Relaxed structures: AuAl8

Films of AuAl8 with (001) faces were cut to different thicknesses. Each has the bulk's composition, and bare surfaces. The in-plane lattice was held at the bulk's, and all atoms relaxed.

The (001) surface of AuAl8 (I4/mmm), 4.0 Å film, relaxed in r2SCAN (VASP):
18
Lattice="8.4905 0 0 0 8.4905 0 0 0 14.9976" pbc="T T F"
Al 1.702 1.702 5.968
Al 6.789 1.702 5.968
Al 1.702 6.789 5.968
Al 6.789 6.789 5.968
Al 4.245 1.772 6.823
Al 1.772 4.245 6.823
Al 6.719 4.245 6.823
Al 4.245 6.719 6.823
Au 0 0 6.945
Au 4.245 4.245 8.052
Al 2.473 0 8.175
Al 6.017 0 8.175
Al 0 2.473 8.175
Al 0 6.017 8.175
Al 2.543 2.543 9.029
Al 5.947 2.543 9.029
Al 2.543 5.947 9.029
Al 5.947 5.947 9.029

The (001) surface of AuAl8 (I4/mmm), 4.0 Å film, relaxed in PBEsol (Quantum ESPRESSO):
18
Lattice="8.5169 0 0 0 8.5169 0 0 0 14.9976" pbc="T T F"
Al 1.662 1.662 5.997
Al 6.855 1.662 5.997
Al 1.662 6.855 5.997
Al 6.855 6.855 5.997
Al 4.258 1.735 6.766
Al 1.735 4.258 6.766
Al 6.782 4.258 6.766
Al 4.258 6.782 6.766
Au 0 0 7.129
Au 4.258 4.258 7.869
Al 2.524 0 8.232
Al 5.993 0 8.232
Al 0 2.524 8.232
Al 0 5.993 8.232
Al 2.597 2.597 9
Al 5.92 2.597 9
Al 2.597 5.92 9
Al 5.92 5.92 9

The (001) surface of AuAl8 (I4/mmm), 6.0 Å film, relaxed in r2SCAN (VASP):
27
Lattice="8.4905 0 0 0 8.4905 0 0 0 16.9951" pbc="T T F"
Al 1.413 1.413 6.359
Al 7.078 1.413 6.359
Al 4.245 1.461 6.41
Al 1.461 4.245 6.41
Al 7.03 4.245 6.41
Al 4.245 7.03 6.41
Al 1.413 7.078 6.359
Al 7.078 7.078 6.359
Au 4.245 4.245 6.769
Au 0 0 8.498
Al 2.806 0 8.498
Al 5.685 0 8.498
Al 0 2.806 8.498
Al 2.782 2.782 8.498
Al 5.708 2.782 8.498
Al 0 5.685 8.498
Al 2.782 5.708 8.498
Al 5.708 5.708 8.498
Au 4.245 4.245 10.226
Al 1.413 1.413 10.636
Al 7.078 1.413 10.636
Al 4.245 1.461 10.585
Al 1.461 4.245 10.585
Al 7.03 4.245 10.585
Al 4.245 7.03 10.585
Al 1.413 7.078 10.636
Al 7.078 7.078 10.636

The (001) surface of AuAl8 (I4/mmm), 6.0 Å film, relaxed in PBEsol (Quantum ESPRESSO):
27
Lattice="8.5169 0 0 0 8.5169 0 0 0 16.9951" pbc="T T F"
Al 1.412 1.412 6.355
Al 7.105 1.412 6.355
Al 4.258 1.481 6.38
Al 1.481 4.258 6.38
Al 7.036 4.258 6.38
Al 4.258 7.036 6.38
Al 1.412 7.105 6.355
Al 7.105 7.105 6.355
Au 4.258 4.258 6.779
Au 0 0 8.498
Al 2.814 0 8.498
Al 5.703 0 8.498
Al 0 2.814 8.498
Al 2.79 2.79 8.498
Al 5.727 2.79 8.498
Al 0 5.703 8.498
Al 2.79 5.727 8.498
Al 5.727 5.727 8.498
Au 4.258 4.258 10.216
Al 1.412 1.412 10.64
Al 7.105 1.412 10.64
Al 4.258 1.481 10.615
Al 1.481 4.258 10.615
Al 7.036 4.258 10.615
Al 4.258 7.036 10.615
Al 1.412 7.105 10.64
Al 7.105 7.105 10.64

The (001) surface of AuAl8 (I4/mmm), 8.0 Å film, relaxed in r2SCAN (VASP):
36
Lattice="8.4905 0 0 0 8.4905 0 0 0 18.9927" pbc="T T F"
Al 1.384 1.384 6.407
Al 4.245 1.447 6.411
Al 7.107 1.384 6.407
Al 1.447 4.245 6.411
Al 7.044 4.245 6.411
Al 4.245 7.044 6.411
Al 1.384 7.107 6.407
Al 7.107 7.107 6.407
Au 4.245 4.245 6.723
Al 2.843 0 8.443
Al 5.648 0 8.443
Al 0 2.843 8.443
Al 0 5.648 8.443
Al 2.799 2.799 8.458
Al 5.691 2.799 8.458
Al 2.799 5.691 8.458
Al 5.691 5.691 8.458
Au 0 0 8.657
Au 4.245 4.245 10.336
Al 1.446 1.446 10.535
Al 4.245 1.403 10.549
Al 7.045 1.446 10.535
Al 1.403 4.245 10.549
Al 7.088 4.245 10.549
Al 1.446 7.045 10.535
Al 7.045 7.045 10.535
Al 4.245 7.088 10.549
Au 0 0 12.27
Al 2.798 0 12.582
Al 5.692 0 12.582
Al 0 2.798 12.582
Al 2.862 2.862 12.586
Al 5.629 2.862 12.586
Al 2.862 5.629 12.586
Al 5.629 5.629 12.586
Al 0 5.692 12.582

The (001) surface of AuAl8 (I4/mmm), 8.0 Å film, relaxed in PBEsol (Quantum ESPRESSO):
36
Lattice="8.5169 0 0 0 8.5169 0 0 0 18.9927" pbc="T T F"
Al 1.39 1.39 6.385
Al 7.126 1.39 6.385
Al 4.258 1.477 6.373
Al 1.477 4.258 6.373
Al 7.04 4.258 6.373
Al 4.258 7.04 6.373
Al 1.39 7.126 6.385
Al 7.126 7.126 6.385
Au 4.258 4.258 6.727
Al 2.85 0 8.43
Al 5.667 0 8.43
Al 0 2.85 8.43
Al 0 5.667 8.43
Al 2.811 2.811 8.464
Al 5.706 2.811 8.464
Al 2.811 5.706 8.464
Al 5.706 5.706 8.464
Au 0 0 8.637
Au 4.258 4.258 10.355
Al 1.447 1.447 10.529
Al 7.07 1.447 10.529
Al 1.447 7.07 10.529
Al 7.07 7.07 10.529
Al 4.258 1.409 10.563
Al 1.409 4.258 10.563
Al 7.108 4.258 10.563
Al 4.258 7.108 10.563
Au 0 0 12.265
Al 2.781 0 12.62
Al 5.736 0 12.62
Al 0 2.781 12.62
Al 2.868 2.868 12.608
Al 5.649 2.868 12.608
Al 2.868 5.649 12.608
Al 5.649 5.649 12.608
Al 0 5.736 12.62
